Cubic Ni2Al3Si from first principles

This crystal was built from NiSi2 (Fm-3m) by replacing 75% of the Si by Al in an ordered pattern.

Method
VASP relaxed the cell in r2SCAN, with PBE PAW potentials (Al, Si, Ni), a 450 eV cutoff, Gaussian smearing of 0.1 eV. A copy was also relaxed with the machine-learned potential PET-OMAD-S.

Computing times, on virtual CPUs of a shared Intel Xeon server
Method | k-points | One run
r2SCAN (VASP) | 6×6×6 | 3.3 min on 1 CPU
revTPSS (VASP) | 6×6×6 | 4.4 min on 1 CPU
PET-OMAD-S | n/a | under 1 s on 1 CPU
One run is the wall time to compute the 12-atom cell from scratch, at fixed geometry with those k-points, plus any analysis of its bands, orbitals and charges, which differs between methods.

The properties listed below are for a state with no moment on Ni. The thermal expansion is from quasi-harmonic theory to first order, for the perfect crystal. Against 74 measured crystals, r2SCAN's mean coefficient was typically 10% off, and one time in ten 30% or more. PBEsol's was no worse, at 9% and 21%. The phonons were computed in supercells, with k-meshes of their own and a smearing of 0.3 eV. The learned potential's expansion is only a rough guide: typically 10% off PBEsol's, and at times a third or more. A metal's electrons add a small part, which the learned potential leaves out. The heat capacity is that of harmonic phonons and any free electrons at the static lattice, with the work of expansion. Against 65 measured crystals, the heat capacity in r2SCAN or PBEsol was typically 1.5% off, and one time in ten 5% or more.

Properties
Property | Method and value
Formation energy (eV/atom) | r2SCAN gives −0.490
Volume per atom (Å³) | r2SCAN gives 14.27, PET-OMAD-S gives 14.23
Mean linear thermal expansion coefficient at 300 K (10⁻⁶/K) | r2SCAN gives 9.48, PET-OMAD-S gives 10.08
Heat capacity at constant pressure at 300 K (J/(K·mol of atoms)) | r2SCAN gives 22.4, PET-OMAD-S gives 22.2

It has no band gap in r2SCAN, and the states at the Fermi level are mainly Ni d and Ni p.

Stability
At 0 K, r2SCAN finds no imaginary vibration at the zone centre. Its r2SCAN energy of mixing from NiSi2 and NiAl2 in the Fm-3m structure is −61 meV/atom.

Structure
{"space_group": "Pn-3m (No. 224, origin choice 1)", "abc_angstrom": [5.553, 5.553, 5.553], "angles": [90, 90, 90], "sites": [["Al", "6d", 0, 0, 0.5], ["Si", "2a", 0, 0, 0], ["Ni", "4b", 0.25, 0.25, 0.25]]}